NbTiN2 (P4/nmm)

NbTiN2 was derived from HfTiN2 (P4/nmm; itself made from TiN by substitution) by replacing Hf by Nb.

Method
The geometry is from PBEsol (our DFT code, 420 eV cutoff) under symmetry constraints. Values from the machine-learned potential PET-MAD-S 1.6 follow a separate relaxation.

Computing times, on virtual CPUs of a shared Intel Xeon (Granite Rapids) server
Method | k-points | One run
PBEsol (our DFT code) | 12×12×4 | 42 s on 1 CPU
r2SCAN (VASP) | 12×12×4 | not given
PET-MAD-S 1.6 | n/a | under 1 s on 1 CPU
One run is the wall time to compute the 8-atom cell from scratch, at fixed geometry with those k-points, plus any analysis of its bands, orbitals and charges, which differs between methods.

A machine-learned potential finds that this structure, once disturbed, distorts and gains at least 8 meV per atom. The density of states is a broadened average over interpolated bands, and can be 20% or more from the value at the Fermi level itself.

Properties
Property | PBEsol | PET-MAD-S 1.6
Formation energy (eV/atom) | −1.544 | −1.577
Volume per atom (Å³) | 9.94 | 10.18
Bulk modulus (GPa) | 317 | 279
Density of states at E_F (states/eV per atom) | 0.43 | n/a
Shear modulus (GPa) | 177 | 123
Debye temperature from elasticity (K) | 772 | 650
Highest phonon at Γ (cm⁻¹) | 581 | 570

It has no band gap in PBEsol, and the states at the Fermi level are mainly Ti d and Nb d.

Experiment
A sample of this composition has been made, with a cell that fits Fm-3m (Bower et al., 2020).

Stability
At 0 K, PBEsol finds no imaginary vibration at the zone centre, though PET-MAD-S 1.6 finds it unstable, with imaginary vibration in a supercell of 32 atoms (down to 138i cm⁻¹).

Structure
The crystal is tetragonal (P4/nmm). Its primitive cell in extended XYZ format, in Å:
8
Lattice="3.0431 0 0 0 3.0431 0 0 0 8.5888" pbc="T T T"
N 1.522 0 1.156
N 0 1.522 3.246
N 1.522 0 5.343
N 0 1.522 7.433
Ti 1.522 0 3.273
Ti 0 1.522 5.316
Nb 1.522 0 7.521
Nb 0 1.522 1.067